Relaxed structures from a DFT study of 3C-SiC (F-43m) with Sb on 0.926% of the C sites (4.5×10²⁰ cm⁻³); periodic array of neutral dopants, at the undoped r2SCAN lattice

They can include metastable forms, forms that only their symmetry keeps from distorting, and reference structures, such as a clean host or a free molecule. Many lattices were held, and may come from another functional.

A doped cell (107 C, 1 Sb and 108 Si atoms), relaxed in r2SCAN on the undoped crystal's lattice:
216
Lattice="13.07 0 0 0 13.07 0 0 0 13.07" pbc="T T T"
Si 4.381 0.005 0.005
Si 8.707 0.005 0.005
Si 2.183 2.203 0.005
Si 6.543 2.186 0.004
Si 10.837 2.233 0.006
Si 4.365 4.365 0.004
Si 8.7 4.37 0.004
Si 13.065 4.363 0.005
Si 2.183 6.529 0.005
Si 6.548 6.522 0.004
Si 10.884 6.527 0.004
Si 4.411 8.659 0.006
Si 8.705 8.705 0.004
Si 13.065 8.689 0.005
Si 6.541 10.887 0.005
Si 10.867 10.887 0.005
Si 12.824 0.246 0.246
Si 2.425 10.645 0.246
C 5.454 1.095 1.095
C 9.789 1.099 1.099
C 3.273 3.276 1.095
C 7.623 3.274 1.095
C 11.971 3.281 1.099
C 1.089 5.446 1.093
C 5.452 5.445 1.095
C 9.796 5.447 1.095
C 3.277 7.61 1.099
C 7.625 7.618 1.095
C 11.975 7.616 1.095
C 5.46 9.793 1.099
C 9.794 9.797 1.095
C 7.624 11.981 1.093
C 1.09 1.163 1.163
C 1.089 9.729 1.163
C 3.341 11.981 1.163
C 11.907 11.98 1.163
Si 2.183 0.005 2.203
Si 6.543 0.004 2.186
Si 10.837 0.006 2.233
Si 4.36 2.182 2.182
Si 8.704 2.188 2.188
Si 13.064 2.233 2.233
Si 2.182 4.365 2.186
Si 6.536 4.358 2.184
Si 10.882 4.366 2.188
Si 4.366 6.526 2.188
Si 8.712 6.534 2.184
Si 13.066 6.527 2.186
Si 2.184 8.659 2.233
Si 6.544 8.704 2.188
Si 10.888 8.71 2.182
Si 4.411 10.886 2.233
Si 8.705 10.888 2.186
Si 13.065 10.887 2.203
C 3.273 1.095 3.276
C 7.623 1.095 3.274
C 11.971 1.099 3.281
C 1.093 3.297 3.297
C 5.448 3.269 3.269
C 9.798 3.272 3.272
C 3.273 5.445 3.274
C 7.624 5.446 3.27
C 11.975 5.447 3.274
C 1.085 7.595 3.297
C 5.45 7.62 3.272
C 9.801 7.622 3.269
C 3.277 9.793 3.281
C 7.625 9.797 3.274
C 11.975 9.797 3.276
C 1.089 11.981 3.273
C 5.475 11.985 3.297
C 9.773 11.977 3.297
Si 4.365 0.004 4.365
Si 8.7 0.004 4.37
Si 13.065 0.005 4.363
Si 2.182 2.186 4.365
Si 6.536 2.184 4.358
Si 10.882 2.188 4.366
Si 4.362 4.358 4.358
Si 8.71 4.36 4.36
Si 13.066 4.37 4.37
Si 2.182 6.522 4.37
Si 6.538 6.532 4.36
Si 10.886 6.534 4.358
Si 4.366 8.704 4.366
Si 8.712 8.708 4.358
Si 13.066 8.705 4.365
Si 2.183 10.887 4.363
Si 6.548 10.888 4.37
Si 10.884 10.888 4.365
C 1.089 1.093 5.446
C 5.452 1.095 5.445
C 9.796 1.095 5.447
C 3.273 3.274 5.445
C 7.624 3.27 5.446
C 11.975 3.274 5.447
C 1.089 5.446 5.446
C 5.449 5.446 5.446
C 9.8 5.446 5.446
C 3.273 7.618 5.447
C 7.624 7.621 5.446
C 11.975 7.618 5.445
C 1.089 9.799 5.446
C 5.452 9.797 5.447
C 9.796 9.797 5.445
C 3.271 11.981 5.446
C 7.624 11.981 5.446
C 11.977 11.981 5.446
Si 2.183 0.005 6.529
Si 6.548 0.004 6.522
Si 10.884 0.004 6.527
Si 4.366 2.188 6.526
Si 8.712 2.184 6.534
Si 13.066 2.186 6.527
Si 2.182 4.37 6.522
Si 6.538 4.36 6.532
Si 10.886 4.358 6.534
Si 4.362 6.534 6.534
Si 8.71 6.532 6.532
Si 13.066 6.522 6.522
Si 2.182 8.705 6.527
Si 6.536 8.708 6.534
Si 10.882 8.704 6.526
Si 4.365 10.888 6.527
Si 8.7 10.888 6.522
Si 13.065 10.887 6.529
C 3.277 1.099 7.61
C 7.625 1.095 7.618
C 11.975 1.095 7.616
C 1.085 3.297 7.595
C 5.45 3.272 7.62
C 9.801 3.269 7.622
C 3.273 5.447 7.618
C 7.624 5.446 7.621
C 11.975 5.445 7.618
C 1.093 7.595 7.595
C 5.448 7.622 7.622
C 9.798 7.62 7.62
C 3.273 9.797 7.616
C 7.623 9.797 7.618
C 11.971 9.793 7.61
C 1.089 11.981 7.618
C 5.475 11.977 7.595
C 9.773 11.985 7.595
Si 4.411 0.006 8.659
Si 8.705 0.004 8.705
Si 13.065 0.005 8.689
Si 2.184 2.233 8.659
Si 6.544 2.188 8.704
Si 10.888 2.182 8.71
Si 4.366 4.366 8.704
Si 8.712 4.358 8.708
Si 13.066 4.365 8.705
Si 2.182 6.527 8.705
Si 6.536 6.534 8.708
Si 10.882 6.526 8.704
Si 4.36 8.71 8.71
Si 8.704 8.704 8.704
Si 13.064 8.659 8.659
Si 2.183 10.887 8.689
Si 6.543 10.888 8.705
Si 10.837 10.886 8.659
C 1.089 1.163 9.729
C 1.09 9.729 9.729
C 3.341 11.98 9.729
C 11.907 11.981 9.729
C 5.46 1.099 9.793
C 9.794 1.095 9.797
C 3.277 3.281 9.793
C 7.625 3.274 9.797
C 11.975 3.276 9.797
C 1.089 5.446 9.799
C 5.452 5.447 9.797
C 9.796 5.445 9.797
C 3.273 7.616 9.797
C 7.623 7.618 9.797
C 11.971 7.61 9.793
C 5.454 9.797 9.797
C 9.789 9.793 9.793
C 7.624 11.981 9.799
Si 2.425 0.246 10.645
Si 12.824 10.645 10.645
Si 6.541 0.005 10.887
Si 10.867 0.005 10.887
Si 4.411 2.233 10.886
Si 8.705 2.186 10.888
Si 13.065 2.203 10.887
Si 2.183 4.363 10.887
Si 6.548 4.37 10.888
Si 10.884 4.365 10.888
Si 4.365 6.527 10.888
Si 8.7 6.522 10.888
Si 13.065 6.529 10.887
Si 2.183 8.689 10.887
Si 6.543 8.705 10.888
Si 10.837 8.659 10.886
Si 4.381 10.887 10.887
Si 8.707 10.887 10.887
C 7.624 1.093 11.981
C 3.341 1.163 11.981
C 11.907 1.163 11.98
C 1.089 3.273 11.981
C 5.475 3.297 11.985
C 9.773 3.297 11.977
C 3.271 5.446 11.981
C 7.624 5.446 11.981
C 11.977 5.446 11.981
C 1.089 7.618 11.981
C 5.475 7.595 11.977
C 9.773 7.595 11.985
C 3.341 9.729 11.98
C 11.907 9.729 11.981
C 7.624 9.799 11.981
Sb 1.089 11.981 11.981
C 5.452 11.981 11.981
C 9.797 11.981 11.981
